Relaxed structures: In5B2AsSb6

In In5B2AsSb6, every As atom was replaced by N or P. Each began in the structure of In5B2AsSb6, and the atoms and the lattice relaxed within its symmetry.

In5B2AsSb6 (R3m), relaxed in PBEsol:
{"group": "R3m", "cell": {"a": 4.296, "c": 75.336}, "sites": [["As", "3a", 0, 0, 0.3112], ["B", "3a", 0, 0, 0.2837], ["B", "3a", 0, 0, 0.5786], ["In", "3a", 0, 0, 0.1475], ["In", "3a", 0, 0, 0.4283], ["In", "3a", 0, 0, 0.7091], ["In", "3a", 0, 0, 0.8667], ["In", "3a", 0, 0, 0.9897], ["Sb", "3a", 0, 0, 0.0271], ["Sb", "3a", 0, 0, 0.1843], ["Sb", "3a", 0, 0, 0.4652], ["Sb", "3a", 0, 0, 0.6086], ["Sb", "3a", 0, 0, 0.7462], ["Sb", "3a", 0, 0, 0.9039]]}

In5B2NSb6 (R3m), unstable to distortion according to a learned potential, relaxed in PBEsol:
{"group": "R3m", "cell": {"a": 4.194, "c": 74.561}, "sites": [["B", "3a", 0, 0, 0.2906], ["B", "3a", 0, 0, 0.5818], ["In", "3a", 0, 0, 0.1478], ["In", "3a", 0, 0, 0.427], ["In", "3a", 0, 0, 0.7061], ["In", "3a", 0, 0, 0.8688], ["In", "3a", 0, 0, 0.9839], ["N", "3a", 0, 0, 0.3101], ["Sb", "3a", 0, 0, 0.0225], ["Sb", "3a", 0, 0, 0.185], ["Sb", "3a", 0, 0, 0.4643], ["Sb", "3a", 0, 0, 0.6121], ["Sb", "3a", 0, 0, 0.7435], ["Sb", "3a", 0, 0, 0.9064]]}

In5B2PSb6 (R3m), relaxed in PBEsol:
{"group": "R3m", "cell": {"a": 4.27, "c": 75.037}, "sites": [["B", "3a", 0, 0, 0.4206], ["B", "3a", 0, 0, 0.7151], ["In", "3a", 0, 0, 0.0116], ["In", "3a", 0, 0, 0.1328], ["In", "3a", 0, 0, 0.2917], ["In", "3a", 0, 0, 0.5721], ["In", "3a", 0, 0, 0.8524], ["P", "3a", 0, 0, 0.689], ["Sb", "3a", 0, 0, 0.0954], ["Sb", "3a", 0, 0, 0.2545], ["Sb", "3a", 0, 0, 0.3904], ["Sb", "3a", 0, 0, 0.535], ["Sb", "3a", 0, 0, 0.8155], ["Sb", "3a", 0, 0, 0.974]]}
